Relaxed structures: YAl3N4

In YAl3N4, a fraction x of the Al atoms was replaced by In. Every composition used one cell of 8 atoms with 3 of these sites, and the atoms and the lattice relaxed.

YAl3N4 (Cmmm), relaxed in PBE:
{"group": "Cmmm", "cell": {"a": 6.143, "b": 8.575, "c": 3.082}, "sites": [["Al", "2a", 0, 0, 0], ["Al", "4f", 0.25, 0.25, 0.5], ["N", "4h", 0.2252, 0, 0.5], ["N", "4i", 0, 0.2348, 0], ["Y", "2b", 0, 0.5, 0]]}

YIn3N4 (Cmmm), relaxed in PBE:
{"group": "Cmmm", "cell": {"a": 6.705, "b": 9.457, "c": 3.401}, "sites": [["In", "2a", 0, 0, 0], ["In", "4f", 0.25, 0.25, 0.5], ["N", "4h", 0.249, 0, 0.5], ["N", "4i", 0, 0.245, 0], ["Y", "2b", 0, 0.5, 0]]}
